Relaxed structures: MoTe2

A uniaxial stress strained MoTe2 along [0001]. Positive strain is tensile. The atoms and the rest of the lattice relaxed, so that the only stress is the imposed one.

MoTe2 (P63/mmc), -0.5% uniaxial strain along [0001], relaxed in r2SCAN+rVV10 (VASP):
{"group": "P6_3/mmc", "cell": {"a": 3.548, "c": 14.134}, "sites": [["Mo", "2c", "1/3", "2/3", 0.25], ["Te", "4f", "1/3", "2/3", 0.623]]}

MoTe2 (P63/mmc), -0.5% uniaxial strain along [0001], relaxed in rev-vdW-DF2 (Quantum ESPRESSO):
{"group": "P6_3/mmc", "cell": {"a": 3.539, "c": 14.054}, "sites": [["Mo", "2c", "1/3", "2/3", 0.25], ["Te", "4f", "1/3", "2/3", 0.6212]]}

MoTe2 (P63/mmc), -0.5% uniaxial strain along [0001], relaxed in LDA (GPAW):
{"group": "P6_3/mmc", "cell": {"a": 3.463, "c": 13.645}, "sites": [["Mo", "2c", "1/3", "2/3", 0.25], ["Te", "4f", "1/3", "2/3", 0.6188]]}

MoTe2 (P63/mmc), -1% uniaxial strain along [0001], relaxed in rev-vdW-DF2 (Quantum ESPRESSO):
{"group": "P6_3/mmc", "cell": {"a": 3.541, "c": 13.983}, "sites": [["Mo", "2c", "1/3", "2/3", 0.25], ["Te", "4f", "1/3", "2/3", 0.6207]]}

MoTe2 (P63/mmc), -1% uniaxial strain along [0001], relaxed in LDA (GPAW):
{"group": "P6_3/mmc", "cell": {"a": 3.464, "c": 13.576}, "sites": [["Mo", "2c", "1/3", "2/3", 0.25], ["Te", "4f", "1/3", "2/3", 0.6182]]}

MoTe2 (P63/mmc), -1.5% uniaxial strain along [0001], relaxed in r2SCAN+rVV10 (VASP):
{"group": "P6_3/mmc", "cell": {"a": 3.55, "c": 13.992}, "sites": [["Mo", "2c", "1/3", "2/3", 0.25], ["Te", "4f", "1/3", "2/3", 0.6219]]}

MoTe2 (P63/mmc), -1.5% uniaxial strain along [0001], relaxed in rev-vdW-DF2 (Quantum ESPRESSO):
{"group": "P6_3/mmc", "cell": {"a": 3.542, "c": 13.913}, "sites": [["Mo", "2c", "1/3", "2/3", 0.25], ["Te", "4f", "1/3", "2/3", 0.6201]]}

MoTe2 (P63/mmc), -1.5% uniaxial strain along [0001], relaxed in LDA (GPAW):
{"group": "P6_3/mmc", "cell": {"a": 3.466, "c": 13.508}, "sites": [["Mo", "2c", "1/3", "2/3", 0.25], ["Te", "4f", "1/3", "2/3", 0.6177]]}

MoTe2 (P63/mmc), -1.5% uniaxial strain along [0001], other dimensions held, relaxed in r2SCAN+rVV10 (VASP):
{"group": "P6_3/mmc", "cell": {"a": 3.546, "c": 13.992}, "sites": [["Mo", "2c", "1/3", "2/3", 0.25], ["Te", "4f", "1/3", "2/3", 0.6218]]}

MoTe2 (P63/mmc), -1.5% uniaxial strain along [0001], other dimensions held, relaxed in rev-vdW-DF2 (Quantum ESPRESSO):
{"group": "P6_3/mmc", "cell": {"a": 3.538, "c": 13.913}, "sites": [["Mo", "2c", "1/3", "2/3", 0.25], ["Te", "4f", "1/3", "2/3", 0.6201]]}

MoTe2 (P63/mmc), -1.5% uniaxial strain along [0001], other dimensions held, relaxed in LDA (GPAW):
{"group": "P6_3/mmc", "cell": {"a": 3.461, "c": 13.508}, "sites": [["Mo", "2c", "1/3", "2/3", 0.25], ["Te", "4f", "1/3", "2/3", 0.6176]]}
